Crystal record: LiAgCS3 (Cc)

This crystal was modelled from LiAgCO3 (Cc; itself made from Li2CO3 by substitution) by replacing O by S.

PBEsol: plane-wave DFT (Quantum ESPRESSO), gave the structure
MACE-MPA-0: machine-learned potential, relaxed for itself
LAK: meta-GGA DFT (VASP), at the PBEsol geometry

Computing times, on virtual CPUs of a shared server
Method | k-points | One run
PBEsol (Quantum ESPRESSO) | 5×5×4 | 2.6 min on 8 CPUs
LAK (VASP) | 5×5×4 | not given
MACE-MPA-0 | n/a | under 1 s on 1 CPU
One run is the wall time to compute the 12-atom cell from scratch, at fixed geometry with those k-points, plus any analysis of its bands, orbitals and charges, which differs between methods.

An atom moved by 0.9 Å as the cell relaxed, so its bonds may not be those that it was built with. The formation energy's elemental references include diamond-cubic C and the S8 molecule.

The crystal is monoclinic (Cc). Its primitive cell in extended XYZ format, in Å:
12
Lattice="5.1521 -3.0251 0.1776 5.1521 3.0251 0.1776 -2.7869 0 6.797" pbc="T T T"
Li 4.236 -0.592 6.565
Li 5.63 0.592 3.166
C 4.563 -2.345 1.596
C 3.17 2.345 4.995
S 4.849 -0.678 1.186
S 3.456 0.678 4.584
S 8.09 0.135 1.857
S 0.712 -0.378 1.621
S -0.682 0.378 5.02
S 6.696 -0.135 5.255
Ag 1.495 -0.719 5.233
Ag 2.888 0.719 1.835

Property | Method and value
Band gap (eV) | PBEsol gives 0.96, LAK gives 1.33
Formation energy (eV/atom) | PBEsol gives −0.209, MACE-MPA-0 gives −0.219
Volume per atom (Å³) | PBEsol gives 17.91, MACE-MPA-0 gives 19.38
Harmonic-mean electron mass (m_e) | LAK gives 1.967

In PBEsol the gap is indirect; the valence edge is mainly S p; the conduction edge is mainly C p and S p. Local-orbital revPBE in the program SIESTA disagrees on the harmonic-mean electron mass, giving 0.866 m_e.

At 0 K, MACE-MPA-0 finds almost no stiffness against one strain.